Relaxed structures: Hf5C2N3

In Hf5C2N3, one C atom in 6 was replaced by B, O or S. All runs used one cell of 30 atoms, in which the atoms and the lattice relaxed.

Hf5C2N3 (C2/m), relaxed in r2SCAN:
{"group": "C2/m", "cell": {"a": 5.614, "b": 3.236, "c": 13.311, "beta": 98.12}, "sites": [["C", "4i", 0.2015, 0.5, 0.1042], ["Hf", "2a", 0, 0, 0], ["Hf", "4i", 0.1001, 0.5, 0.8009], ["Hf", "4i", 0.1988, 0, 0.5968], ["N", "2d", 0, 0.5, 0.5], ["N", "4i", 0.1016, 0, 0.3046]]}

B substituting for C in Hf5C2N3 (C2/m), 1 in 6, relaxed in r2SCAN:
30
Lattice="-4.8696 -2.8114 0.0016 4.8697 -2.8116 -0.0008 1.6199 0.9353 13.2207" pbc="T T T"
Hf -1.605 -2.801 0.01
Hf 1.623 -2.833 0.009
Hf 4.851 -2.801 0.008
C 1.624 -4.685 1.397
C -0.002 -1.875 1.397
C 3.248 -1.875 1.396
Hf 0.002 -3.748 2.64
Hf 3.248 -3.747 2.639
Hf 1.623 -0.937 2.633
N -1.625 -2.812 4.035
N 1.622 -2.81 4.032
N 0.001 -0.002 4.032
Hf 1.62 -4.686 5.329
Hf -0.004 -1.877 5.328
Hf 3.244 -1.877 5.328
N 0 -3.749 6.608
N -1.624 -0.937 6.608
N 1.619 -0.94 6.608
Hf -1.621 -2.81 7.884
Hf 1.623 -2.814 7.887
Hf 4.868 -2.811 7.887
N 1.615 -4.683 9.166
N 0.003 -1.872 9.166
N 3.244 -1.883 9.165
Hf 0.009 -3.759 10.583
Hf 3.242 -3.736 10.582
Hf 1.606 -0.947 10.581
C 1.62 -2.813 11.845
C -0.003 -0.002 11.845
B -1.627 -2.813 11.861

B substituting for C in Hf5C2N3 (C2/m), 1 in 6, relaxed in PBEsol:
30
Lattice="-4.8401 -2.7944 0.0005 4.8408 -2.7957 -0.0003 1.6122 0.9309 13.1323" pbc="T T T"
Hf -1.591 -2.782 0.013
Hf 1.614 -2.821 0.012
Hf 4.819 -2.783 0.012
C 1.614 -4.658 1.378
C 0 -1.864 1.379
C 3.228 -1.864 1.378
Hf 0.002 -3.726 2.631
Hf 3.229 -3.726 2.631
Hf 1.614 -0.932 2.623
N -1.614 -2.796 4.002
N 1.613 -2.793 3.999
N 0.001 -0.002 3.999
Hf 1.612 -4.659 5.289
Hf -0.002 -1.864 5.288
Hf 3.226 -1.865 5.288
N 0.001 -3.726 6.563
N -1.613 -0.932 6.563
N 1.611 -0.933 6.564
Hf -1.611 -2.793 7.836
Hf 1.614 -2.796 7.837
Hf 4.84 -2.795 7.837
N 1.608 -4.656 9.113
N 0.004 -1.861 9.114
N 3.227 -1.87 9.113
Hf 0.016 -3.738 10.5
Hf 3.225 -3.708 10.5
Hf 1.593 -0.943 10.499
B -1.614 -2.796 11.784
C 1.612 -2.796 11.771
C -0.001 -0.001 11.771

O substituting for C in Hf5C2N3 (C2/m), 1 in 6, relaxed in r2SCAN:
30
Lattice="-4.8522 -2.8014 -0.0016 4.8532 -2.8032 0.0008 1.6207 0.9357 13.1492" pbc="T T T"
Hf 1.619 -2.865 0.034
Hf -1.561 -2.77 0.033
Hf 4.799 -2.771 0.035
C -3.234 -1.867 1.344
C 0 -1.869 1.344
C 3.236 -1.869 1.345
Hf 0.001 -3.737 2.637
Hf -1.618 -0.934 2.637
Hf 1.617 -0.935 2.599
N -1.612 -2.799 4.01
N 1.618 -2.804 4.011
N 4.852 -2.803 4.012
Hf -3.234 -1.872 5.3
Hf 0.008 -1.864 5.3
Hf 3.232 -1.866 5.302
N -0.006 -3.728 6.566
N -1.614 -0.944 6.566
N 1.626 -0.93 6.572
Hf 1.62 -2.801 7.845
Hf 0.003 0.001 7.845
Hf -1.617 -2.802 7.893
N -3.229 -1.867 9.182
N 0 -1.868 9.182
N 3.239 -1.864 9.183
Hf 0.074 -3.776 10.48
Hf 3.238 -3.653 10.481
Hf 1.55 -0.974 10.48
O -1.614 -2.8 11.708
C 1.621 -2.8 11.787
C 0.004 0.001 11.787

O substituting for C in Hf5C2N3 (C2/m), 1 in 6, relaxed in PBEsol:
30
Lattice="-4.8243 -2.7853 -0.0019 4.8246 -2.7857 0.0009 1.6119 0.9307 13.0731" pbc="T T T"
Hf -1.559 -2.757 0.031
Hf 1.609 -2.839 0.032
Hf 4.779 -2.759 0.032
C 1.609 -4.641 1.332
C -0.001 -1.858 1.333
C 3.218 -1.858 1.333
Hf 0 -3.714 2.629
Hf -1.608 -0.929 2.629
Hf 1.607 -0.929 2.596
N -1.603 -2.782 3.979
N 1.608 -2.787 3.982
N 4.823 -2.785 3.983
Hf -3.214 -1.861 5.263
Hf 0.007 -1.853 5.263
Hf 3.214 -1.853 5.265
N -0.004 -3.708 6.53
N -1.605 -0.936 6.53
N 1.615 -0.925 6.536
Hf -1.607 -2.785 7.847
Hf 1.61 -2.783 7.805
Hf 0.003 0 7.805
N -3.213 -1.855 9.128
N 0.002 -1.856 9.127
N 3.22 -1.855 9.13
Hf 0.066 -3.748 10.415
Hf 3.22 -3.64 10.416
Hf 1.547 -0.964 10.415
O -1.605 -2.784 11.657
C 1.612 -2.783 11.725
C 0.004 0.002 11.725

S substituting for C in Hf5C2N3 (C2/m), 1 in 6, relaxed in r2SCAN:
30
Lattice="-4.9035 -2.831 -0.0023 4.9044 -2.8327 0.0011 1.6391 0.9463 13.2544" pbc="T T T"
Hf 1.637 -2.954 0.102
Hf -1.528 -2.77 0.101
Hf 4.8 -2.77 0.103
C -3.269 -1.902 1.412
C 0.014 -1.88 1.413
C 3.257 -1.881 1.414
Hf 0.001 -3.776 2.697
Hf 3.27 -3.776 2.698
Hf 1.635 -0.944 2.66
N -1.63 -2.829 4.061
N 1.637 -2.836 4.066
N 4.902 -2.829 4.068
Hf -3.263 -1.894 5.339
Hf 0.005 -1.885 5.34
Hf 3.267 -1.88 5.341
N -0.007 -3.769 6.597
N -1.632 -0.954 6.597
N 1.647 -0.937 6.605
Hf -1.633 -2.831 7.941
Hf 1.637 -2.83 7.864
Hf 0.003 0.001 7.864
N -3.236 -1.902 9.186
N -0.027 -1.904 9.188
N 3.273 -1.852 9.188
Hf 0.163 -3.866 10.487
Hf 3.273 -3.591 10.488
Hf 1.48 -1.034 10.488
S -1.63 -2.829 11.853
C 1.639 -2.829 11.879
C 0.004 0.002 11.879

S substituting for C in Hf5C2N3 (C2/m), 1 in 6, relaxed in PBEsol:
30
Lattice="-4.8739 -2.8139 -0.0029 4.874 -2.8142 0.0015 1.6306 0.9414 13.1736" pbc="T T T"
Hf 1.626 -2.929 0.101
Hf -1.524 -2.756 0.1
Hf 4.775 -2.756 0.103
C -3.249 -1.892 1.398
C 0.016 -1.867 1.399
C 3.236 -1.868 1.401
Hf 0.001 -3.752 2.688
Hf -1.624 -0.937 2.688
Hf 1.625 -0.938 2.659
N -1.62 -2.811 4.029
N 1.627 -2.817 4.035
N 4.873 -2.811 4.036
Hf -3.243 -1.881 5.3
Hf 0.004 -1.873 5.301
Hf 3.248 -1.869 5.303
N -0.004 -3.746 6.558
N -1.622 -0.944 6.558
N 1.634 -0.933 6.565
Hf 1.628 -2.812 7.822
Hf 0.003 0.002 7.822
Hf -1.622 -2.813 7.886
N -3.217 -1.889 9.132
N -0.025 -1.891 9.133
N 3.254 -1.842 9.135
Hf 0.15 -3.834 10.419
Hf 3.254 -3.581 10.42
Hf 1.483 -1.02 10.418
S -1.619 -2.811 11.789
C 1.63 -2.81 11.811
C 0.006 0.002 11.811
